Relaxed structures: YSc2Zn

One point defect at a time was put into YSc2Zn: Sc vacancy (4-fold site); Zn vacancy; H interstitial. The perfect cell has 32 atoms. Its lattice was held, and the atoms relaxed.

A neutral Sc vacancy (4-fold site) in YSc2Zn (P4mm), 32-atom cell, relaxed in r2SCAN:
{"group": "I4mm", "cell": {"a": 9.635, "c": 16.527}, "sites": [["Sc", "2a", 0, 0, 0.2184], ["Sc", "4b", 0, 0.5, 0.2052], ["Sc", "8c", 0.2416, 0.2416, 0.2094], ["Sc", "8d", 0, 0.2533, 0.8438], ["Sc", "8d", 0, 0.2556, 0.3465], ["Y", "2a", 0, 0, 0.4989], ["Y", "2a", 0, 0, 0.9967], ["Y", "4b", 0, 0.5, 0.0051], ["Y", "8c", 0.2457, 0.2457, 0.5021], ["Zn", "8d", 0, 0.2081, 0.6372], ["Zn", "8d", 0, 0.2377, 0.115]]}

A neutral Sc vacancy (4-fold site) in YSc2Zn (P4mm), 32-atom cell, relaxed in PBEsol:
{"group": "I4mm", "cell": {"a": 9.499, "c": 16.17}, "sites": [["Sc", "2a", 0, 0, 0.2225], ["Sc", "4b", 0, 0.5, 0.2056], ["Sc", "8c", 0.2418, 0.2418, 0.2115], ["Sc", "8d", 0, 0.2533, 0.8445], ["Sc", "8d", 0, 0.258, 0.3477], ["Y", "2a", 0, 0, 0.4937], ["Y", "2a", 0, 0, 0.9948], ["Y", "4b", 0, 0.5, 0.004], ["Y", "8c", 0.2459, 0.2459, 0.5003], ["Zn", "8d", 0, 0.2074, 0.6359], ["Zn", "8d", 0, 0.236, 0.1152]]}

A neutral Zn vacancy in YSc2Zn (P4mm), 32-atom cell, relaxed in r2SCAN:
{"group": "I4mm", "cell": {"a": 9.635, "c": 16.527}, "sites": [["Sc", "2a", 0, 0, 0.3486], ["Sc", "2a", 0, 0, 0.8537], ["Sc", "4b", 0, 0.5, 0.3466], ["Sc", "8c", 0.247, 0.247, 0.8474], ["Sc", "8d", 0, 0.2455, 0.7095], ["Sc", "8d", 0, 0.25, 0.2131], ["Y", "8d", 0, 0.2492, 0.5028], ["Y", "8d", 0, 0.2522, 0.0031], ["Zn", "2a", 0, 0, 0.1198], ["Zn", "4b", 0, 0.5, 0.1222], ["Zn", "8c", 0.2478, 0.2478, 0.1204]]}

A neutral Zn vacancy in YSc2Zn (P4mm), 32-atom cell, relaxed in PBEsol:
{"group": "I4mm", "cell": {"a": 9.499, "c": 16.17}, "sites": [["Sc", "2a", 0, 0, 0.3489], ["Sc", "2a", 0, 0, 0.8541], ["Sc", "4b", 0, 0.5, 0.3477], ["Sc", "8c", 0.2479, 0.2479, 0.8485], ["Sc", "8d", 0, 0.2455, 0.7115], ["Sc", "8d", 0, 0.25, 0.2151], ["Y", "8d", 0, 0.2492, 0.5012], ["Y", "8d", 0, 0.2521, 0.0006], ["Zn", "2a", 0, 0, 0.1186], ["Zn", "4b", 0, 0.5, 0.1212], ["Zn", "8c", 0.247, 0.247, 0.1196]]}

A neutral H interstitial in YSc2Zn (P4mm), 32-atom cell, relaxed in r2SCAN:
{"group": "Fmm2", "cell": {"a": 13.626, "b": 13.626, "c": 16.527}, "sites": [["H", "4a", 0, 0, 0.9072], ["Sc", "8c", 0, 0.1226, 0.9739], ["Sc", "8c", 0, 0.125, 0.4748], ["Sc", "8d", 0.1232, 0, 0.8396], ["Sc", "8d", 0.1252, 0, 0.3402], ["Sc", "16e", 0.1255, 0.2499, 0.3388], ["Sc", "16e", 0.2498, 0.1252, 0.475], ["Y", "8d", 0.1248, 0, 0.1297], ["Y", "8d", 0.1249, 0, 0.6288], ["Y", "16e", 0.1255, 0.2496, 0.1294], ["Zn", "8c", 0, 0.1246, 0.2478], ["Zn", "8c", 0, 0.126, 0.7455], ["Zn", "16e", 0.2497, 0.1238, 0.7472]]}

A neutral H interstitial in YSc2Zn (P4mm), 32-atom cell, relaxed in PBEsol:
{"group": "Fmm2", "cell": {"a": 13.434, "b": 13.434, "c": 16.17}, "sites": [["H", "4a", 0, 0, 0.9071], ["Sc", "8c", 0, 0.1229, 0.9749], ["Sc", "8c", 0, 0.1237, 0.4759], ["Sc", "8d", 0.1247, 0, 0.8406], ["Sc", "8d", 0.1247, 0, 0.3413], ["Sc", "16e", 0.1254, 0.2495, 0.3414], ["Sc", "16e", 0.2498, 0.1247, 0.476], ["Y", "8d", 0.125, 0, 0.1279], ["Y", "8d", 0.125, 0, 0.6273], ["Y", "16e", 0.1254, 0.2499, 0.1268], ["Zn", "8c", 0, 0.1257, 0.2466], ["Zn", "8c", 0, 0.1264, 0.7454], ["Zn", "16e", 0.25, 0.1254, 0.7463]]}
